Tetragonal Ca2InBi5 from first principles

The starting structure is a calculated one from the Alexandria database (agm003472094).

Structure relaxed by PBEsol in our DFT code. Relaxed separately: the hybrid HSE06 (our DFT code), the machine-learned potential PET-OMat-S and r2SCAN (our DFT code).

Computing times, on virtual CPUs of a shared AMD EPYC server
Method | k-points | One run
PBEsol (our DFT code) | 6×6×6 | 35 s on 1 CPU
r2SCAN (our DFT code) | 6×6×6 | 33 s on 1 CPU
MS-PBEl (VASP) | 6×6×6 | not given
HSE06 (our DFT code) | 5×5×5 | 53 s on 4 CPUs
PET-OMat-S | n/a | under 1 s on 1 CPU
One run is the wall time to compute the 8-atom cell from scratch, at fixed geometry with those k-points, plus any analysis of its bands, orbitals and charges, which differs between methods.

PBEsol: This metal's shear constants change too much with the k-mesh or smearing to give. HSE06 tends to make a metal's bands too wide and its moments too large, so a GGA is often nearer to measurement. The density of states is a broadened average over interpolated bands, and can be 20% or more from the value at the Fermi level itself.

Formation energy (eV/atom): PBEsol gives −0.429, HSE06 gives −0.401, PET-OMat-S gives −0.365, r2SCAN gives −0.402
Volume per atom (Å³): PBEsol gives 29.13, HSE06 gives 29.94, PET-OMat-S gives 30.70, r2SCAN gives 30.17
Bulk modulus (GPa): PBEsol gives 48, HSE06 gives 46, PET-OMat-S gives 39, r2SCAN gives 46
Density of states at E_F (states/eV per atom): PBEsol gives 0.52, HSE06 gives 0.46, r2SCAN gives 0.52
Highest phonon at Γ (cm⁻¹): PBEsol gives 148, PET-OMat-S gives 137, r2SCAN gives 141

It has no band gap in PBEsol, and the states at the Fermi level are mainly Bi p. It has none in HSE06 either. Local-orbital vdW-DF2 in the program SIESTA disagrees on the volume per atom, giving 34.81 Å³.

At 0 K, PBEsol finds no imaginary vibration at the zone centre.

data_Ca2InBi5
_symmetry_space_group_name_H-M 'I4/mmm'
_symmetry_Int_Tables_number 139
_cell_length_a 6.927
_cell_length_b 6.927
_cell_length_c 9.713
_cell_angle_alpha 90
_cell_angle_beta 90
_cell_angle_gamma 90
loop_
_atom_site_label
_atom_site_fract_x
_atom_site_fract_y
_atom_site_fract_z
Ca1 0 0.5 0
In1 0 0 0
Bi1 0 0 0.5
Bi2 0.25 0.25 0.25